Relaxed structures: Hf3Si3N8

In Hf3Si3N8, every Hf atom was replaced by Ge or Zr. Each began in the structure of Hf3Si3N8, and the atoms and the lattice relaxed within its symmetry.

Ge3Si3N8 (R3), held on the lattice of Hf3Si3N8, relaxed in PBE (VASP):
{"group": "R3", "cell": {"a": 9.25, "c": 6.713}, "sites": [["Ge", "9b", 0.0579, 0.2205, 0.5802], ["N", "3a", 0, 0, 0.0658], ["N", "3a", 0, 0, 0.5589], ["N", "9b", 0.0231, 0.5601, 0.4941], ["N", "9b", 0.0263, 0.4747, 0.9616], ["Si", "9b", 0.0476, 0.8346, 0.0893]]}
